Relaxed structures: CuInPCl

In CuInPCl at 3 GPa, every Cu atom was replaced by Li or Na. Each began in the structure of CuInPCl, and the atoms and the lattice relaxed at 3 GPa within its symmetry.

CuInPCl (P2/m), at 3 GPa, relaxed in PBEsol:
{"group": "P2/m", "cell": {"a": 6.366, "b": 3.798, "c": 9.139, "beta": 96.52}, "sites": [["Cl", "1f", 0, 0.5, 0.5], ["Cl", "2m", 0.1265, 0, 0.806], ["Cu", "1b", 0, 0.5, 0], ["Cu", "2m", 0.2505, 0, 0.2922], ["In", "1d", 0.5, 0, 0], ["In", "2n", 0.3559, 0.5, 0.6578], ["P", "1g", 0.5, 0, 0.5], ["P", "2n", 0.3123, 0.5, 0.1475]]}

LiInPCl (P2/m), at 3 GPa, relaxed in PBEsol:
{"group": "P2/m", "cell": {"a": 6.486, "b": 3.727, "c": 9.328, "beta": 90.99}, "sites": [["Cl", "1c", 0, 0, 0.5], ["Cl", "2n", 0.1284, 0.5, 0.1782], ["In", "1e", 0.5, 0.5, 0], ["In", "2m", 0.3932, 0, 0.3292], ["Li", "1a", 0, 0, 0], ["Li", "2n", 0.1616, 0.5, 0.6479], ["P", "1h", 0.5, 0.5, 0.5], ["P", "2m", 0.3249, 0, 0.8485]]}

NaInPCl (P2/m), at 3 GPa, relaxed in PBEsol:
{"group": "P2/m", "cell": {"a": 6.933, "b": 3.787, "c": 9.696, "beta": 90.73}, "sites": [["Cl", "1c", 0, 0, 0.5], ["Cl", "2n", 0.1664, 0.5, 0.181], ["In", "1e", 0.5, 0.5, 0], ["In", "2m", 0.4109, 0, 0.3333], ["Na", "1a", 0, 0, 0], ["Na", "2n", 0.1513, 0.5, 0.66], ["P", "1h", 0.5, 0.5, 0.5], ["P", "2m", 0.3451, 0, 0.8528]]}
